Computed properties of BaSn3Te4 (Cmmm)

This crystal was modelled from BaPb3S4 (Cmmm) by replacing S by Te, then replacing Pb by Sn.

How was it computed?
We optimised the atoms and lattice with plane-wave r2SCAN in our DFT code, keeping the symmetry. We then ran the hybrid HSE06 (our DFT code) on the result. For comparison we relaxed it with PBEsol (our DFT code).

Computing times, on virtual CPUs of a shared Intel Xeon server
Method | k-points | One run
r2SCAN (our DFT code) | 5×5×9 | 3.3 min on 2 CPUs
r2SCAN (VASP) | 5×5×9 | not given
PBEsol (our DFT code) | 5×5×9 | 2.9 min on 1 CPU
MS0 (VASP) | 5×5×9 | not given
GLLB-SC (GPAW) | 5×5×9 | not given
PBE0 (our DFT code) | 3×3×5 | 3.2 min on 2 CPUs
HSE06 (our DFT code) | 3×3×5 | 3.1 min on 2 CPUs
One run is the wall time to compute the 8-atom cell from scratch, at fixed geometry with those k-points, plus any analysis of its bands, orbitals and charges, which differs between methods.

A machine-learned potential finds that this structure, once disturbed, distorts and gains at least 11 meV per atom. Spin-orbit coupling is left out of the properties listed below, though the crystal holds Te.

Where are the atoms?
data_BaSn3Te4
_symmetry_space_group_name_H-M 'Cmmm'
_symmetry_Int_Tables_number 65
_cell_length_a 9.329
_cell_length_b 13.138
_cell_length_c 4.629
_cell_angle_alpha 90
_cell_angle_beta 90
_cell_angle_gamma 90
loop_
_atom_site_label
_atom_site_fract_x
_atom_site_fract_y
_atom_site_fract_z
Te1 0.2671 0 0.5
Te2 0 0.2588 0
Ba1 0 0 0
Sn1 0 0.5 0
Sn2 0.25 0.25 0.5

What is known of its stability?
At 0 K, PBEsol finds it unstable, with imaginary vibration at the zone centre (down to 44i cm⁻¹).

What does the calculation predict?
Property | r2SCAN | HSE06 | PBEsol
Band gap (eV) | 0.52 | 0.68 | 0.26
Formation energy (eV/atom) | −0.668 | n/a | −0.614
Volume per atom (Å³) | 35.46 | n/a | 33.96
Bulk modulus (GPa) | n/a | n/a | 42
Harmonic-mean hole mass (m_e) | 0.07 | n/a | n/a

In r2SCAN the gap is nearly direct; the valence edge is mainly Te p and Sn s; the conduction edge is mainly Sn p. PBE0 typically makes a semiconductor's gap 0.5 eV too wide. The hybrid PBE0 in our DFT code disagrees on the band gap, giving 1.13 eV.